Orthorhombic TlInCuCl2Br2 from first principles

TlInCuCl2Br2 was built from Tl2CuCl2Br2 (I4/mmm) by replacing 50% of the Tl by In in an ordered pattern, then rearranging the In and Tl atoms into a pattern of space group Cmmm.

Method
PBEsol: plane-wave DFT (VASP), gave the structure
PET-MAD-S 1.6: machine-learned potential, relaxed for itself

Computing times, on virtual CPUs of a shared Intel Xeon server
Method | k-points | One run
PBEsol (VASP) | 5×5×5 | not given
r2SCAN (GPAW) | 5×5×5 | 19 min on 8 CPUs
PET-MAD-S 1.6 | n/a | under 1 s on 1 CPU
PBEsol+DMFT (w2dynamics) | 6×6×6 | not given
One run is the wall time to compute the 14-atom cell from scratch, at fixed geometry with those k-points, plus any analysis of its bands, orbitals and charges, which differs between methods. DMFT's k-points and times are for primitive cells, which can have fewer atoms, and one run covers its bands and all the iterations of its loop.

A machine-learned potential finds that this structure, once disturbed, distorts and gains at least 6 meV per atom. The formation energy's elemental references include the Br2 molecule. The density of states is a broadened average over interpolated bands, and can be 20% or more from the value at the Fermi level itself. The k-mesh alone can make changes of about 3% in the density of states, so its trend here is hardly resolved. A review of the runs doubts the density of states, as the average over energy may be far from the value at the Fermi level itself, and can even change the other way.

Structure
The crystal is orthorhombic (Cmmm). Its primitive cell in POSCAR format:
TlInCuCl2Br2
1.0
-6.654 0 0.013
0.013 0 6.6491
3.327 8.0027 -0.0065
Cl Cu Br In Tl
4 2 4 2 2
Direct
0.249 0.744 0
0.751 0.256 0
0.751 0.744 0
0.249 0.256 0
0 0 0
0.5 0.5 0
0.67 0.5 0.34
0.1613 0 0.3226
0.33 0.5 0.66
0.8387 0 0.6774
0.86 0.5 0.72
0.14 0.5 0.28
0.361 0 0.722
0.639 0 0.278

Properties
Method | Formation energy (eV/atom) | Volume per atom (Å³) | Density of states within 0.4 eV of E_F (states/eV per atom)
PBEsol | −0.717 | 25.29 | 0.45
PET-MAD-S 1.6 | −0.863 | 26.54 | n/a

It has no band gap in PBEsol, and the states at the Fermi level are mainly Cu d and Br p. The hybrid HSE06 in the program VASP has no result, as it failed a test of convergence. Dynamical mean-field theory (PBEsol+DMFT in w2dynamics; U = 9.4 eV and J = 0.98 eV on Cu d; a static U of 3 eV on Br p and 4 eV on Cl p) describes the paramagnet at 600 K. Such results depend on U and J, and some true Mott insulators stay metals. The paramagnet is a Fermi liquid. It has a mass enhancement of 1.0 and no large unscreened d moment.

Stability
At 0 K, PET-MAD-S 1.6 finds it unstable, with imaginary vibration at the zone centre (down to 31i cm⁻¹).